Computed properties of SrMgTiPt2 (I-4m2)

The starting structure is a calculated one from the Alexandria database (agm005017414).

The geometry is from r2SCAN (500 eV cutoff) under symmetry constraints. Values from the hybrid HSE06 follow a separate relaxation.

Computing times, on virtual CPUs of a shared AMD EPYC server
Method | k-points | One run
r2SCAN | 9×9×9 | 63 s on 1 CPU
r2SCAN+SOC | 9×9×9 | 2.1 min on 1 CPU
HSE06 | 7×7×7 | 60 s on 4 CPUs
HSE12s | 7×7×7 | 65 s on 4 CPUs
One run is the wall time to compute the 5-atom cell from scratch, at fixed geometry with those k-points, plus any analysis of its bands, orbitals and charges, which differs between methods.

The plasma energy is the unscreened one, from the bands' slopes on the Fermi surface, which was sampled on a fine grid of its own, and not on the k-mesh. It is not the plasmon's energy, which is shifted by transitions between bands. Among metals that have been measured, Drude fits to optical data mostly come within 10% of such values for simple and noble metals. They are up to about 40% lower for transition metals and their compounds, and lower still for strongly correlated ones. The mean over directions is a root mean square. Spin-orbit coupling can matter with Pt: in tests on metals with 5d elements, it lowered the plasma energy by 5% typically and 17% at most. The resistivity is only the part that phonons cause in a perfect, ordered crystal, by the Boltzmann equation with harmonic phonons and no thermal expansion. In tests, half of 74 compounds measured 1.1 to 2 times r2SCAN's value, or 1.2 to 2.1 times PBEsol's, in part from their defects. A quarter measured more, carbides often several times as much, and a few about a third less than was computed. Spin-orbit coupling is left out, and can matter with Pt: in tests with Ta, W, Re, Ir and Pt, leaving it out put the resistivity 4 to 36% low. The mean over directions is the inverse of the mean conductivity, and is near a polycrystal's value. HSE06 tends to make a metal's bands too wide and its moments too large, so a GGA is often nearer to measurement.

data_SrMgTiPt2
_symmetry_space_group_name_H-M 'I-4m2'
_symmetry_Int_Tables_number 119
_cell_length_a 4.294
_cell_length_b 4.294
_cell_length_c 11.459
_cell_angle_alpha 90
_cell_angle_beta 90
_cell_angle_gamma 90
loop_
_atom_site_label
_atom_site_fract_x
_atom_site_fract_y
_atom_site_fract_z
Mg1 0 0.5 0.25
Ti1 0.5 0 0.25
Sr1 0 0 0
Pt1 0 0 0.381

Property | r2SCAN | HSE06
Formation energy (eV/atom) | −0.823 | −0.792
Volume per atom (Å³) | 21.13 | 21.13
Resistivity from phonons at 300 K (mean over directions), in μΩ cm | 53.0 | n/a
Drude plasma energy (mean over directions), in eV | 2.79 | n/a

It has no band gap in r2SCAN. It has none in HSE06 or HSE12s either.

At 0 K, r2SCAN finds no imaginary vibration in a supercell of 135 atoms.